Cubic HfAgCu4 from first principles

This crystal was modelled from HfAuCu4 (F-43m) by replacing Au by Ag.

How was it computed?
The geometry is from r2SCAN (our DFT code, 500 eV cutoff) under symmetry constraints. Values from the hybrid HSE06 (our DFT code), PBEsol (our DFT code) and the machine-learned potential MACE-MPA-0 follow a separate relaxation.

Computing times, on virtual CPUs of a shared AMD EPYC server
Method | k-points | One run
r2SCAN (our DFT code) | 10×10×10 | 63 s on 1 CPU
PBEsol (our DFT code) | 10×10×10 | 31 s on 1 CPU
r2SCAN-L (VASP) | 10×10×10 | not given
r2SCAN+SOC (our DFT code) | 10×10×10 | 2 min on 1 CPU
HSE06 (our DFT code) | 10×10×10 | 1.9 min on 12 CPUs
MACE-MPA-0 | n/a | under 1 s on 1 CPU
One run is the wall time to compute the 6-atom cell from scratch, at fixed geometry with those k-points, plus any analysis of its bands, orbitals and charges, which differs between methods.

HSE06 tends to make a metal's bands too wide and its moments too large, so a GGA is often nearer to measurement. The density of states is a broadened average over interpolated bands, and can be 20% or more from the value at the Fermi level itself.

What does the calculation predict?
Property | r2SCAN | HSE06 | PBEsol | MACE-MPA-0
Formation energy (eV/atom) | −0.150 | −0.113 | −0.174 | −0.144
Volume per atom (Å³) | 13.70 | 14.09 | 13.49 | 14.13
Bulk modulus (GPa) | n/a | 137 | 163 | 132
Density of states at E_F (states/eV per atom) | 0.50 | 0.40 | 0.54 | n/a
Shear modulus (GPa) | n/a | 65 | 75 | 61
Debye temperature from elasticity (K) | n/a | 339 | 364 | 329
Highest phonon at Γ (cm⁻¹) | 334 | 317 | 343 | 297

It has no band gap in r2SCAN. It has none in HSE06 either.

What is known of its stability?
At 0 K, r2SCAN finds no imaginary vibration at the zone centre.

Where are the atoms?
data_HfAgCu4
_symmetry_space_group_name_H-M 'F-43m'
_symmetry_Int_Tables_number 216
_cell_length_a 6.902
_cell_length_b 6.902
_cell_length_c 6.902
_cell_angle_alpha 90
_cell_angle_beta 90
_cell_angle_gamma 90
loop_
_atom_site_label
_atom_site_fract_x
_atom_site_fract_y
_atom_site_fract_z
Cu1 0.1246 0.1246 0.6246
Hf1 0 0 0
Ag1 0.25 0.25 0.25